Orthorhombic La2Y2O4TeSe from first principles

This crystal was built from LaYO2Te (I4mm) by replacing 50% of the Te by Se in an ordered pattern.

The geometry is from r2SCAN (our DFT code, 500 eV cutoff) under symmetry constraints. Single-point runs followed with the hybrid HSE06 (VASP).

Computing times, on virtual CPUs of a shared AMD EPYC server
Method | k-points | One run
r2SCAN (our DFT code) | 4×5×5 | 83 s on 1 CPU
r2SCAN+D3(BJ) (our DFT code) | 4×5×5 | 58 s on 1 CPU
TM (VASP) | 4×5×5 | not given
r2SCAN0 (VASP) | 2×3×3 | not given
HSE06 (VASP) | 2×3×3 | not given
HSE06+BSE (VASP) | 5×5×5 | not given
One run is the wall time to compute the 10-atom cell from scratch, at fixed geometry with those k-points, plus any analysis of its bands, orbitals and charges, which differs between methods. The time of a method with +BSE in its name includes its semilocal bands and screening, but not the run whose gap it borrows.

Spin-orbit coupling is left out of the properties listed below, though the crystal holds Te.

Method | Band gap (eV) | Formation energy (eV/atom) | Volume per atom (Å³) | Mean static permittivity
r2SCAN | 2.52 | −3.313 | 20.04 | 26.9
HSE06 | 2.86 | n/a | n/a | n/a

In r2SCAN the gap is indirect; the valence edge is mainly Se p and Te p. r2SCAN0 typically makes a semiconductor's gap 0.7 eV too wide. The hybrid r2SCAN0 in the program VASP disagrees on the band gap, giving 3.85 eV.

At 0 K, r2SCAN finds no imaginary vibration at the zone centre, though the machine-learned potential SevenNet-l3i5 finds almost no stiffness against one strain. Its r2SCAN energy of mixing from LaYO2Te and LaYO2Se in the I4mm structure is +7 meV/atom.

The crystal is orthorhombic (Amm2). Its primitive cell in JSON:
{"lattice_angstrom": [[-3.975, 3.975, 0.0], [-3.9752, -3.9752, 0.0], [1.9876, 1.9876, 6.3404]], "species": ["O", "O", "O", "O", "Y", "Y", "Se", "Te", "La", "La"], "fractional": [[0.7498, 0.6525, 0.8058], [0.2502, 0.1533, 0.8058], [0.7498, 0.1533, 0.8058], [0.2502, 0.6525, 0.8058], [0.0, 0.3206, 0.6412], [0.5, 0.8209, 0.6418], [0.5, 0.1589, 0.3177], [0.0, 0.6654, 0.3308], [0.0, 0.0039, 0.0078], [0.5, 0.5041, 0.0081]]}